Relaxed structures: SrRu2Ge2

Films of SrRu2Ge2 with (101) faces were cut to different thicknesses. Each has the bulk's composition, and bare surfaces. The in-plane lattice was held at the bulk's, and all atoms relaxed.

The (101) surface of SrRu2Ge2 (I4/mmm), 4.0 Å film, relaxed in r2SCAN (VASP):
5
Lattice="6.0002 0.0071 0 -1.5616 4.0304 0 0 0 15.8565" pbc="T T F"
Ge -0.019 2.31 6.287
Ru 1.21 0.469 7.144
Sr 2.872 3.43 7.928
Ru 0.094 2.354 8.712
Ge 1.323 0.513 9.57

The (101) surface of SrRu2Ge2 (I4/mmm), 4.0 Å film, relaxed in PBEsol (VASP):
5
Lattice="5.9394 0.0032 0 -1.5483 3.9962 0 0 0 15.8565" pbc="T T F"
Ge 0.005 2.3 6.245
Ru 1.21 0.469 7.172
Sr 2.84 3.399 7.928
Ru 0.08 2.329 8.685
Ge 1.284 0.498 9.612

The (101) surface of SrRu2Ge2 (I4/mmm), 7.9 Å film, relaxed in r2SCAN (VASP):
10
Lattice="6.0002 0.0071 0 -1.5616 4.0304 0 0 0 19.8104" pbc="T T F"
Ge -0.105 2.277 6.479
Ru 1.262 0.489 7.046
Sr 2.898 3.44 7.791
Ru -0.121 2.271 8.924
Ge 1.659 0.643 9.411
Ge 4.078 1.58 10.399
Ru 4.297 3.983 10.886
Sr 1.278 2.813 12.019
Ru 4.476 1.734 12.764
Ge 4.282 3.977 13.331

The (101) surface of SrRu2Ge2 (I4/mmm), 7.9 Å film, relaxed in PBEsol (VASP):
10
Lattice="5.9394 0.0032 0 -1.5483 3.9962 0 0 0 19.8104" pbc="T T F"
Ge -0.133 2.246 6.453
Ru 1.2 0.465 7.106
Sr 2.836 3.397 7.804
Ru -0.129 2.248 8.913
Ge 1.677 0.65 9.449
Ge 4.001 1.55 10.361
Ru 4.258 3.948 10.898
Sr 1.294 2.8 12.006
Ru 4.478 1.735 12.705
Ge 4.263 3.95 13.357

The (101) surface of SrRu2Ge2 (I4/mmm), 11.9 Å film, relaxed in r2SCAN (VASP):
15
Lattice="6.0002 0.0071 0 -1.5616 4.0304 0 0 0 23.7642" pbc="T T F"
Ge -0.157 2.257 6.472
Ru 1.23 0.476 7.034
Sr 2.866 3.428 7.787
Ru -0.141 2.263 8.922
Ge 1.619 0.627 9.392
Ge 4.09 1.585 10.452
Ru 4.277 3.975 10.891
Sr 1.305 2.823 11.882
Ru 4.332 1.678 12.873
Ge 0.081 0.031 13.312
Ge 2.552 0.989 14.372
Ru 2.75 3.383 14.842
Sr -0.257 2.218 15.977
Ru 2.941 1.139 16.73
Ge 2.766 3.389 17.292

The (101) surface of SrRu2Ge2 (I4/mmm), 11.9 Å film, relaxed in PBEsol (VASP):
15
Lattice="5.9394 0.0032 0 -1.5483 3.9962 0 0 0 23.7642" pbc="T T F"
Ge -0.18 2.228 6.481
Ru 1.186 0.46 7.103
Sr 2.811 3.387 7.817
Ru -0.153 2.239 8.943
Ge 1.633 0.633 9.444
Ge 4.006 1.552 10.447
Ru 4.224 3.935 10.908
Sr 1.29 2.798 11.882
Ru 4.294 1.664 12.856
Ge 0.121 0.047 13.317
Ge 2.495 0.967 14.321
Ru 2.732 3.356 14.821
Sr -0.232 2.208 15.948
Ru 2.941 1.14 16.662
Ge 2.759 3.367 17.284
